Relaxed structures: Cs5KBi2

One point defect at a time was put into Cs5KBi2: K vacancy; K-on-Cs antisite (next to 3 Bi and 6 Cs); Cs vacancy (next to 4 Bi and 7 Cs). The perfect cell has 32 atoms. Its lattice was held, and the atoms relaxed.

Cs5KBi2 (P-6m2), relaxed in r2SCAN+D4:
{"group": "P-6m2", "cell": {"a": 6.55, "c": 11.999}, "sites": [["Bi", "1c", "1/3", "2/3", 0], ["Bi", "1f", "2/3", "1/3", 0.5], ["Cs", "1a", 0, 0, 0], ["Cs", "2h", "1/3", "2/3", 0.3336], ["Cs", "2i", "2/3", "1/3", 0.1651], ["K", "1b", 0, 0, 0.5]]}

A neutral K vacancy in Cs5KBi2 (P-6m2), 32-atom cell, relaxed in r2SCAN:
{"group": "P-6m2", "cell": {"a": 13.15, "c": 12.052}, "sites": [["Bi", "1d", "1/3", "2/3", 0.5], ["Bi", "1e", "2/3", "1/3", 0], ["Bi", "3j", 0.1655, 0.3309, 0], ["Bi", "3k", 0.3477, 0.1738, 0.5], ["Cs", "1a", 0, 0, 0], ["Cs", "2h", "1/3", "2/3", 0.1741], ["Cs", "2i", "2/3", "1/3", 0.3379], ["Cs", "3j", 0.0039, 0.5019, 0], ["Cs", "6n", 0.1501, 0.3001, 0.3397], ["Cs", "6n", 0.342, 0.171, 0.167], ["K", "3k", 0.0065, 0.5032, 0.5]]}

A neutral K vacancy in Cs5KBi2 (P-6m2), 32-atom cell, relaxed in PBEsol:
{"group": "P-6m2", "cell": {"a": 12.919, "c": 11.824}, "sites": [["Bi", "1b", 0, 0, 0.5], ["Bi", "1c", "1/3", "2/3", 0], ["Bi", "3j", 0.3357, 0.1679, 0], ["Bi", "3k", 0.013, 0.5065, 0.5], ["Cs", "1e", "2/3", "1/3", 0], ["Cs", "2g", 0, 0, 0.1746], ["Cs", "2h", "1/3", "2/3", 0.3378], ["Cs", "3j", 0.1647, 0.3295, 0], ["Cs", "6n", 0.009, 0.5045, 0.1671], ["Cs", "6n", 0.3672, 0.1836, 0.3391], ["K", "3k", 0.1634, 0.3267, 0.5]]}

A neutral K vacancy in Cs5KBi2 (P-6m2), 32-atom cell, relaxed in r2SCAN+D4:
{"group": "P-6m2", "cell": {"a": 13.1, "c": 11.999}, "sites": [["Bi", "1d", "1/3", "2/3", 0.5], ["Bi", "1e", "2/3", "1/3", 0], ["Bi", "3j", 0.1655, 0.331, 0], ["Bi", "3k", 0.3472, 0.1736, 0.5], ["Cs", "1a", 0, 0, 0], ["Cs", "2h", "1/3", "2/3", 0.1739], ["Cs", "2i", "2/3", "1/3", 0.3376], ["Cs", "3j", 0.0037, 0.5019, 0], ["Cs", "6n", 0.1501, 0.3002, 0.3396], ["Cs", "6n", 0.3418, 0.1709, 0.167], ["K", "3k", 0.0064, 0.5032, 0.5]]}

A neutral K-on-Cs antisite (next to 3 Bi and 6 Cs) in Cs5KBi2 (P-6m2), 32-atom cell, relaxed in r2SCAN:
{"group": "P-6m2", "cell": {"a": 13.15, "c": 12.052}, "sites": [["Bi", "1d", "1/3", "2/3", 0.5], ["Bi", "1e", "2/3", "1/3", 0], ["Bi", "3j", 0.1611, 0.3222, 0], ["Bi", "3k", 0.3332, 0.1666, 0.5], ["Cs", "2h", "1/3", "2/3", 0.1675], ["Cs", "2i", "2/3", "1/3", 0.3333], ["Cs", "3j", 0.0004, 0.5002, 0], ["Cs", "6n", 0.1645, 0.3291, 0.3338], ["Cs", "6n", 0.3316, 0.1658, 0.165], ["K", "1a", 0, 0, 0], ["K", "1b", 0, 0, 0.5], ["K", "3k", 0.5, 0, 0.5]]}

A neutral K-on-Cs antisite (next to 3 Bi and 6 Cs) in Cs5KBi2 (P-6m2), 32-atom cell, relaxed in PBEsol:
{"group": "P-6m2", "cell": {"a": 12.919, "c": 11.824}, "sites": [["Bi", "1d", "1/3", "2/3", 0.5], ["Bi", "1e", "2/3", "1/3", 0], ["Bi", "3j", 0.1617, 0.3234, 0], ["Bi", "3k", 0.3332, 0.1666, 0.5], ["Cs", "2h", "1/3", "2/3", 0.1678], ["Cs", "2i", "2/3", "1/3", 0.333], ["Cs", "3j", 0.0005, 0.5002, 0], ["Cs", "6n", 0.1648, 0.3296, 0.3334], ["Cs", "6n", 0.3318, 0.1659, 0.1655], ["K", "1a", 0, 0, 0], ["K", "1b", 0, 0, 0.5], ["K", "3k", 0.5, 0.0001, 0.5]]}

A neutral K-on-Cs antisite (next to 3 Bi and 6 Cs) in Cs5KBi2 (P-6m2), 32-atom cell, relaxed in r2SCAN+D4:
{"group": "P-6m2", "cell": {"a": 13.1, "c": 11.999}, "sites": [["Bi", "1d", "1/3", "2/3", 0.5], ["Bi", "1e", "2/3", "1/3", 0], ["Bi", "3j", 0.1611, 0.3222, 0], ["Bi", "3k", 0.3332, 0.1666, 0.5], ["Cs", "2h", "1/3", "2/3", 0.1672], ["Cs", "2i", "2/3", "1/3", 0.3332], ["Cs", "3j", 0.0003, 0.5002, 0], ["Cs", "6n", 0.1646, 0.3291, 0.3338], ["Cs", "6n", 0.3317, 0.1659, 0.1649], ["K", "1a", 0, 0, 0], ["K", "1b", 0, 0, 0.5], ["K", "3k", 0.5, 0.0001, 0.5]]}

A neutral Cs vacancy (next to 4 Bi and 7 Cs) in Cs5KBi2 (P-6m2), 32-atom cell, relaxed in r2SCAN:
{"group": "P3m1", "cell": {"a": 13.15, "c": 12.052}, "sites": [["Bi", "1a", 0, 0, 0.5182], ["Bi", "1b", "1/3", "2/3", 0.9938], ["Bi", "3d", 0.001, 0.5005, 0.4956], ["Bi", "3d", 0.3462, 0.1731, 0.9915], ["Cs", "1a", 0, 0, 0.8657], ["Cs", "1b", "1/3", "2/3", 0.321], ["Cs", "1b", "1/3", "2/3", 0.6532], ["Cs", "1c", "2/3", "1/3", 0.8976], ["Cs", "3d", 0.0223, 0.5111, 0.8344], ["Cs", "3d", 0.161, 0.322, 0.0496], ["Cs", "3d", 0.2969, 0.1484, 0.3264], ["Cs", "3d", 0.333, 0.1665, 0.6623], ["Cs", "3d", 0.5204, 0.0409, 0.1641], ["K", "1c", "2/3", "1/3", 0.4802], ["K", "3d", 0.1679, 0.3359, 0.511]]}

A neutral Cs vacancy (next to 4 Bi and 7 Cs) in Cs5KBi2 (P-6m2), 32-atom cell, relaxed in PBEsol:
{"group": "P3m1", "cell": {"a": 12.919, "c": 11.824}, "sites": [["Bi", "1b", "1/3", "2/3", 0.5207], ["Bi", "1c", "2/3", "1/3", 0.9918], ["Bi", "3d", 0.1602, 0.3205, 0.9922], ["Bi", "3d", 0.3345, 0.1672, 0.4959], ["Cs", "1a", 0, 0, 0.9001], ["Cs", "1b", "1/3", "2/3", 0.8662], ["Cs", "1c", "2/3", "1/3", 0.3189], ["Cs", "1c", "2/3", "1/3", 0.6523], ["Cs", "3d", 0.0097, 0.5049, 0.0463], ["Cs", "3d", 0.1664, 0.3329, 0.6631], ["Cs", "3d", 0.1864, 0.3729, 0.3259], ["Cs", "3d", 0.2896, 0.1448, 0.1655], ["Cs", "3d", 0.3558, 0.1779, 0.834], ["K", "1a", 0, 0, 0.4799], ["K", "3d", 0.5014, 0.0028, 0.5121]]}

A neutral Cs vacancy (next to 4 Bi and 7 Cs) in Cs5KBi2 (P-6m2), 32-atom cell, relaxed in r2SCAN+D4:
{"group": "P3m1", "cell": {"a": 13.1, "c": 11.999}, "sites": [["Bi", "1b", "1/3", "2/3", 0.4822], ["Bi", "1c", "2/3", "1/3", 0.0056], ["Bi", "3d", 0.1603, 0.3206, 0.0087], ["Bi", "3d", 0.3343, 0.1671, 0.5047], ["Cs", "1a", 0, 0, 0.103], ["Cs", "1b", "1/3", "2/3", 0.1345], ["Cs", "1c", "2/3", "1/3", 0.3465], ["Cs", "1c", "2/3", "1/3", 0.6783], ["Cs", "3d", 0.0114, 0.5057, 0.949], ["Cs", "3d", 0.1669, 0.3337, 0.3379], ["Cs", "3d", 0.1844, 0.3689, 0.6736], ["Cs", "3d", 0.2931, 0.1465, 0.8363], ["Cs", "3d", 0.3557, 0.1778, 0.1659], ["K", "1a", 0, 0, 0.5202], ["K", "3d", 0.5011, 0.0023, 0.489]]}
